Monoclinic Pb3Cd2S2Te3 from first principles

Pb3Cd2S2Te3 was built from Pb3Zn2S2Te3 (Cm; itself made from PbTe by substitution) by replacing Zn by Cd.

We optimised the atoms and lattice with plane-wave PBEsol in VASP, keeping the symmetry. We then ran G0W0@r2SCAN (VASP) on the result.

Computing times, on virtual CPUs of a shared Intel Xeon server
Method | k-points | One run
PBEsol (VASP) | 7×7×7 | not given
TM (VASP) | 7×7×7 | not given
r2SCAN (GPAW) | 7×7×7 | 32 min on 8 CPUs
HSE06 (VASP) | 4×4×4 | not given
G0W0@r2SCAN (VASP) | 3×3×3 | not given
evGW@r2SCAN (VASP) | 2×2×2 | not given
One run is the wall time to compute the 10-atom cell from scratch, at fixed geometry with those k-points, plus any analysis of its bands, orbitals and charges, which differs between methods.

An atom moved by 1.0 Å as the cell relaxed, so its bonds may not be those that it was built with. A machine-learned potential finds that this structure, once disturbed, distorts and gains at least 7 meV per atom. The G0W0@r2SCAN k-mesh misses a band edge, which was reached by a step of 0.54 eV along the PBEsol bands. Spin-orbit coupling is left out of the properties listed below, though the crystal holds Pb and Te. The formation energy's elemental references include the S8 molecule.

data_Pb3Cd2S2Te3
_symmetry_space_group_name_H-M 'Cm'
_symmetry_Int_Tables_number 8
_cell_length_a 14.432
_cell_length_b 4.268
_cell_length_c 10.355
_cell_angle_alpha 90
_cell_angle_beta 119.77
_cell_angle_gamma 90
loop_
_atom_site_label
_atom_site_fract_x
_atom_site_fract_y
_atom_site_fract_z
S1 0.0221 0 0.9966
S2 0.4063 0 0.6103
Cd1 0.9776 0 0.5097
Cd2 0.584 0 0.8904
Te1 0.8132 0 0.2001
Te2 0.5946 0 0.4136
Te3 0.1787 0 0.7889
Pb1 0.196 0 0.2989
Pb2 0.815 0 0.7068
Pb3 0.4124 0 0.0847

Property | Method and value
Band gap (eV) | PBEsol gives 0.22, G0W0@r2SCAN gives 0.74
Formation energy (eV/atom) | PBEsol gives −0.371
Volume per atom (Å³) | PBEsol gives 27.68

evGW@r2SCAN tends to overestimate gaps. The self-consistent evGW@r2SCAN in the program VASP gives a band gap of 0.63 eV.

At 0 K, the machine-learned potential PET-OMAD-S finds no imaginary vibration in a supercell of 80 atoms.